Relaxed structures: MgH2

The crystal structure of MgH2 was changed from Pbcn to Pnma, Pa-3, rutile or Pca21. The composition was held, and the atoms and the lattice relaxed within each structure's symmetry.

MgH2 (Pbcn), started as Pbcn, relaxed in r2SCAN:
{"group": "Pbcn", "cell": {"a": 4.475, "b": 5.403, "c": 4.904}, "sites": [["H", "8d", 0.228, 0.39, 0.0804], ["Mg", "4c", 0, 0.3342, 0.75]]}

MgH2 (Pnma), relaxed in r2SCAN:
{"group": "Pnma", "cell": {"a": 5.239, "b": 3.119, "c": 5.985}, "sites": [["H", "4c", 0.0195, 0.75, 0.3358], ["H", "4c", 0.1385, 0.75, 0.9231], ["Mg", "4c", 0.2482, 0.25, 0.1011]]}

MgH2 (Pa-3), relaxed in r2SCAN:
{"group": "Pa-3", "cell": {"a": 4.787}, "sites": [["H", "8c", 0.1556, 0.6556, 0.8444], ["Mg", "4a", 0, 0, 0]]}

MgH2 (P42/mnm), relaxed in r2SCAN:
{"group": "P4_2/mnm", "cell": {"a": 4.485, "c": 2.997}, "sites": [["H", "4f", 0.1953, 0.8047, 0.5], ["Mg", "2a", 0, 0, 0]]}
